Relaxed structures: VB

Biaxial strain was applied to VB in the (100) plane. Positive strain is tensile. The atoms and the rest of the lattice relaxed, so that the only stress is the imposed one.

VB (Cmcm), relaxed in r2SCAN+D3(BJ) (our DFT code):
{"group": "Cmcm", "cell": {"a": 3.013, "b": 7.966, "c": 2.943}, "sites": [["B", "4c", 0, 0.4372, 0.75], ["V", "4c", 0, 0.1478, 0.75]]}

VB (Cmcm), relaxed in optB88-vdW (CP2K):
{"group": "Cmcm", "cell": {"a": 3.054, "b": 8.05, "c": 2.966}, "sites": [["B", "4c", 0, 0.4381, 0.75], ["V", "4c", 0, 0.1482, 0.75]]}

VB (Cmcm), -1.2% biaxial strain in the (100) plane, relaxed in r2SCAN (our DFT code):
{"group": "Cmcm", "cell": {"a": 3.05, "b": 7.909, "c": 2.922}, "sites": [["B", "4c", 0, 0.4367, 0.75], ["V", "4c", 0, 0.1474, 0.75]]}

VB (Cmcm), -1.2% biaxial strain in the (100) plane, relaxed in PBEsol (our DFT code):
{"group": "Cmcm", "cell": {"a": 3.035, "b": 7.875, "c": 2.912}, "sites": [["B", "4c", 0, 0.4365, 0.75], ["V", "4c", 0, 0.1473, 0.75]]}

VB (Cmcm), -1.2% biaxial strain in the (100) plane, relaxed in r2SCAN+D3(BJ) (our DFT code):
{"group": "Cmcm", "cell": {"a": 3.033, "b": 7.87, "c": 2.908}, "sites": [["B", "4c", 0, 0.4366, 0.75], ["V", "4c", 0, 0.1476, 0.75]]}

VB (Cmcm), -1.2% biaxial strain in the (100) plane, relaxed in HSE06 (our DFT code):
{"group": "Cmcm", "cell": {"a": 3.028, "b": 7.855, "c": 2.91}, "sites": [["B", "4c", 0, 0.4358, 0.75], ["V", "4c", 0, 0.1478, 0.75]]}

VB (Cmcm), -1.2% biaxial strain in the (100) plane, relaxed in optB88-vdW (CP2K):
{"group": "Cmcm", "cell": {"a": 3.075, "b": 7.953, "c": 2.931}, "sites": [["B", "4c", 0, 0.4376, 0.75], ["V", "4c", 0, 0.1479, 0.75]]}

VB (Cmcm), +1.2% biaxial strain in the (100) plane, relaxed in r2SCAN (our DFT code):
{"group": "Cmcm", "cell": {"a": 3.012, "b": 8.101, "c": 2.993}, "sites": [["B", "4c", 0, 0.4379, 0.75], ["V", "4c", 0, 0.1478, 0.75]]}

VB (Cmcm), +1.2% biaxial strain in the (100) plane, relaxed in PBEsol (our DFT code):
{"group": "Cmcm", "cell": {"a": 2.995, "b": 8.066, "c": 2.983}, "sites": [["B", "4c", 0, 0.4377, 0.75], ["V", "4c", 0, 0.1478, 0.75]]}

VB (Cmcm), +1.2% biaxial strain in the (100) plane, relaxed in r2SCAN+D3(BJ) (our DFT code):
{"group": "Cmcm", "cell": {"a": 2.995, "b": 8.061, "c": 2.978}, "sites": [["B", "4c", 0, 0.4377, 0.75], ["V", "4c", 0, 0.148, 0.75]]}

VB (Cmcm), +1.2% biaxial strain in the (100) plane, relaxed in HSE06 (our DFT code):
{"group": "Cmcm", "cell": {"a": 2.989, "b": 8.046, "c": 2.98}, "sites": [["B", "4c", 0, 0.4368, 0.75], ["V", "4c", 0, 0.1483, 0.75]]}

VB (Cmcm), +1.2% biaxial strain in the (100) plane, relaxed in optB88-vdW (CP2K):
{"group": "Cmcm", "cell": {"a": 3.035, "b": 8.146, "c": 3.002}, "sites": [["B", "4c", 0, 0.4387, 0.75], ["V", "4c", 0, 0.1484, 0.75]]}

VB (Cmcm), +2.4% biaxial strain in the (100) plane, relaxed in r2SCAN (our DFT code):
{"group": "Cmcm", "cell": {"a": 2.994, "b": 8.197, "c": 3.028}, "sites": [["B", "4c", 0, 0.4385, 0.25], ["V", "4c", 0, 0.1479, 0.25]]}

VB (Cmcm), +2.4% biaxial strain in the (100) plane, relaxed in PBEsol (our DFT code):
{"group": "Cmcm", "cell": {"a": 2.976, "b": 8.162, "c": 3.018}, "sites": [["B", "4c", 0, 0.4383, 0.25], ["V", "4c", 0, 0.1479, 0.25]]}

VB (Cmcm), +2.4% biaxial strain in the (100) plane, relaxed in AM05 (VASP):
{"group": "Cmcm", "cell": {"a": 2.973, "b": 8.164, "c": 3.019}, "sites": [["B", "4c", 0, 0.4383, 0.25], ["V", "4c", 0, 0.1479, 0.25]]}

VB (Cmcm), +2.4% biaxial strain in the (100) plane, relaxed in vdW-DF3-opt2 (Quantum ESPRESSO):
{"group": "Cmcm", "cell": {"a": 2.992, "b": 8.192, "c": 3.025}, "sites": [["B", "4c", 0, 0.4385, 0.25], ["V", "4c", 0, 0.1483, 0.25]]}

VB (Cmcm), +2.4% biaxial strain in the (100) plane, relaxed in r2SCAN+D3(BJ) (our DFT code):
{"group": "Cmcm", "cell": {"a": 2.977, "b": 8.157, "c": 3.014}, "sites": [["B", "4c", 0, 0.4383, 0.25], ["V", "4c", 0, 0.1481, 0.25]]}

VB (Cmcm), +2.4% biaxial strain in the (100) plane, relaxed in HSE06 (our DFT code):
{"group": "Cmcm", "cell": {"a": 2.972, "b": 8.141, "c": 3.016}, "sites": [["B", "4c", 0, 0.4373, 0.25], ["V", "4c", 0, 0.1485, 0.25]]}

VB (Cmcm), +2.4% biaxial strain in the (100) plane, relaxed in optB88-vdW (CP2K):
{"group": "Cmcm", "cell": {"a": 3.016, "b": 8.243, "c": 3.037}, "sites": [["B", "4c", 0, 0.4393, 0.25], ["V", "4c", 0, 0.1486, 0.25]]}

VB (Cmcm), +2.4% biaxial strain in the (100) plane, other dimensions held, relaxed in r2SCAN (our DFT code):
{"group": "Cmcm", "cell": {"a": 3.03, "b": 8.197, "c": 3.028}, "sites": [["B", "4c", 0, 0.4384, 0.75], ["V", "4c", 0, 0.1476, 0.75]]}

VB (Cmcm), +2.4% biaxial strain in the (100) plane, other dimensions held, relaxed in PBEsol (our DFT code):
{"group": "Cmcm", "cell": {"a": 3.014, "b": 8.162, "c": 3.018}, "sites": [["B", "4c", 0, 0.4382, 0.25], ["V", "4c", 0, 0.1475, 0.25]]}

VB (Cmcm), +2.4% biaxial strain in the (100) plane, other dimensions held, relaxed in r2SCAN+D3(BJ) (our DFT code):
{"group": "Cmcm", "cell": {"a": 3.013, "b": 8.157, "c": 3.014}, "sites": [["B", "4c", 0, 0.4382, 0.25], ["V", "4c", 0, 0.1478, 0.25]]}

VB (Cmcm), +2.4% biaxial strain in the (100) plane, other dimensions held, relaxed in HSE06 (our DFT code):
{"group": "Cmcm", "cell": {"a": 3.008, "b": 8.141, "c": 3.016}, "sites": [["B", "4c", 0, 0.4372, 0.25], ["V", "4c", 0, 0.1482, 0.25]]}

VB (Cmcm), +2.4% biaxial strain in the (100) plane, other dimensions held, relaxed in optB88-vdW (CP2K):
{"group": "Cmcm", "cell": {"a": 3.054, "b": 8.243, "c": 3.037}, "sites": [["B", "4c", 0, 0.4392, 0.75], ["V", "4c", 0, 0.1482, 0.75]]}
